Computed properties of In3Al2GaN6 (P31m)

This crystal was derived from InBN2 (P3m1; itself made from InN by substitution) by replacing B by Ga, then replacing 66.7% of the Ga by Al in an ordered pattern.

Our DFT code relaxed the cell in PBEsol, with our DFT code's soft PAW datasets, plane waves to 420 eV, Gaussian smearing of 0.02 eV. That geometry also served for the hybrid HSEsol (our DFT code). A copy was also relaxed with the machine-learned potential PET-OMat-S.

Computing times, on virtual CPUs of a shared Intel Xeon (Granite Rapids) server
Method | k-points | One run
PBEsol (our DFT code) | 5×5×5 | 51 s on 1 CPU
rSCAN (VASP) | 5×5×5 | not given
HSEsol (our DFT code) | 3×3×3 | 50 s on 2 CPUs
PET-OMat-S | n/a | under 1 s on 1 CPU
One run is the wall time to compute the 12-atom cell from scratch, at fixed geometry with those k-points, plus any analysis of its bands, orbitals and charges, which differs between methods.

Property | Method and value
Band gap (eV) | PBEsol gives 0.77, HSEsol gives 1.86
Formation energy (eV/atom) | PBEsol gives −0.487, PET-OMat-S gives −0.454
Volume per atom (Å³) | PBEsol gives 13.06, PET-OMat-S gives 13.46
Bulk modulus (GPa) | PBEsol gives 159, PET-OMat-S gives 144
Harmonic-mean electron mass (m_e) | PBEsol gives 0.121
Harmonic-mean hole mass (m_e) | PBEsol gives 0.34

In PBEsol the gap is direct in this ordered cell; the valence edge is mainly N p; the conduction edge is mainly N s and In s.

At 0 K, PBEsol finds no imaginary vibration at the zone centre.

The crystal is trigonal (P31m). Its primitive cell in fractional coordinates:
a, b, c = 5.464, 5.754, 5.754 Å; α, β, γ = 120°, 90°, 90°
Al 0.4958 0 0
Al 0.4958 0.3333 0.6667
Ga 0.4956 0.6667 0.3333
N 0.1543 0 0
N 0.1543 0.3333 0.6667
N 0.1436 0.6667 0.3333
N 0.5979 0.325 0.9917
N 0.5979 0.6667 0.675
N 0.5979 0.0083 0.3333
In 0.9956 0.3308 0.9975
In 0.9956 0.6667 0.6692
In 0.9956 0.0025 0.3333

Al has 4 N at 1.87 to 1.97 Å; In has 4 N at 2.09 to 2.17 Å; Ga has 4 N at 1.92 to 2.04 Å.